Relaxed structures: WCu

Biaxial strain was applied to WCu in the (0001) plane. Positive strain is tensile. Indices refer to the conventional cell of the ordered crystal (R-3m). On the cubic axes of the simpler crystal in which Cu and W aren't told apart, (0001) is of the type {111}. The atoms and the rest of the lattice relaxed, so that the only stress is the imposed one.

WCu (R-3m), -0.75% biaxial strain in the (0001) plane, relaxed in PBEsol (VASP):
{"group": "R-3m", "cell": {"a": 2.658, "c": 13.517}, "sites": [["Cu", "3b", 0, 0, 0.5], ["W", "3a", 0, 0, 0]]}

WCu (R-3m), -1.5% biaxial strain in the (0001) plane, relaxed in PBEsol (VASP):
{"group": "R-3m", "cell": {"a": 2.637, "c": 13.569}, "sites": [["Cu", "3b", 0, 0, 0.5], ["W", "3a", 0, 0, 0]]}

WCu (R-3m), -2.25% biaxial strain in the (0001) plane, relaxed in PBEsol (VASP):
{"group": "R-3m", "cell": {"a": 2.617, "c": 13.621}, "sites": [["Cu", "3b", 0, 0, 0.5], ["W", "3a", 0, 0, 0]]}

WCu (R-3m), -2.25% biaxial strain in the (0001) plane, other dimensions held, relaxed in PBEsol (VASP):
{"group": "R-3m", "cell": {"a": 2.617, "c": 13.464}, "sites": [["Cu", "3b", 0, 0, 0.5], ["W", "3a", 0, 0, 0]]}
